Relaxed structures: SbScSeTe2

In a sheet of SbScSeTe2, every Sc atom was replaced by Al, As, In or Bi. Each began in the structure of SbScSeTe2, and the atoms and the in-plane lattice relaxed within its symmetry.

A sheet of SbAlSeTe2, unstable to distortion according to a learned potential, relaxed in PBEsol (GPAW):
5
Lattice="4.0058 0 0 -2.0029 3.4691 0 0 0 19.6435" pbc="T T F"
Te 2.003 1.156 6.574
Al 0 0 7.952
Se 0 2.313 9.543
Sb 2.003 1.156 11.424
Te 0 0 13.211

A sheet of SbAlSeTe2, unstable to distortion according to a learned potential, relaxed in PBE (VASP):
5
Lattice="4.0716 0 0 -2.0358 3.5262 0 0 0 19.6435" pbc="T T F"
Te 2.036 1.175 6.545
Al 0 0 7.917
Se 0 2.351 9.536
Sb 2.036 1.175 11.453
Te 0 0 13.253

A sheet of SbAsSeTe2, held on the lattice of SbScSeTe2, relaxed in PBEsol (GPAW):
5
Lattice="4.0596 0 0 -2.0298 3.5157 0 0 0 19.9957" pbc="T T F"
Te 2.03 1.172 6.633
As 0 0 8.178
Se 0 2.344 9.787
Sb 2.03 1.172 11.589
Te 0 0 13.374

A sheet of SbAsSeTe2, held on the lattice of SbScSeTe2, relaxed in PBE (VASP):
5
Lattice="4.1392 0 0 -2.0696 3.5846 0 0 0 19.9957" pbc="T T F"
Te 2.07 1.195 6.592
As 0 0 8.143
Se 0 2.39 9.792
Sb 2.07 1.195 11.62
Te 0 0 13.414
